Relaxed structures: LaSc3As4

Superlattices of LaSc3As4 and LaSc3P4 were built with (001) interfaces. Each has n planes of As and then n of P, and n was varied. Indices refer to the conventional cell of the ordered crystal (Cmmm). On the cubic axes of the simpler crystal in which Sc and La aren't told apart, (001) is of the type {110}. Each stands free: its atoms and lattice relaxed, so the two kinds of layer share one in-plane lattice. The two pure crystals are given unstrained, in the same structure.

LaSc3As2P2 (Cmmm), 1 + 1 superlattice, relaxed in PBEsol (VASP):
{"group": "Cmmm", "cell": {"a": 7.801, "b": 11.1, "c": 3.902}, "sites": [["As", "4i", 0, 0.26, 0], ["La", "2a", 0, 0, 0], ["P", "4h", 0.2295, 0.5, 0.5], ["Sc", "2b", 0, 0.5, 0], ["Sc", "4f", 0.25, 0.25, 0.5]]}

LaSc3As2P2 (Cmm2), 2 + 2 superlattice, relaxed in PBEsol (VASP):
{"group": "Cmm2", "cell": {"a": 7.812, "b": 11.059, "c": 7.832}, "sites": [["As", "4d", 0.2278, 0.5, 0.7495], ["As", "4e", 0, 0.2599, 0.0008], ["La", "2a", 0, 0, 0.004], ["La", "2a", 0, 0, 0.4961], ["P", "4d", 0.2305, 0.5, 0.2508], ["P", "4e", 0, 0.2597, 0.4989], ["Sc", "2b", 0, 0.5, 0.0095], ["Sc", "2b", 0, 0.5, 0.4911], ["Sc", "4c", 0.25, 0.25, 0.257], ["Sc", "4c", 0.25, 0.25, 0.7426]]}

LaSc3P4 (Cmmm), relaxed in PBEsol (VASP):
{"group": "Cmmm", "cell": {"a": 7.714, "b": 10.893, "c": 3.856}, "sites": [["La", "2a", 0, 0, 0], ["P", "4h", 0.2289, 0.5, 0.5], ["P", "4i", 0, 0.2599, 0], ["Sc", "2b", 0, 0.5, 0], ["Sc", "4f", 0.25, 0.25, 0.5]]}
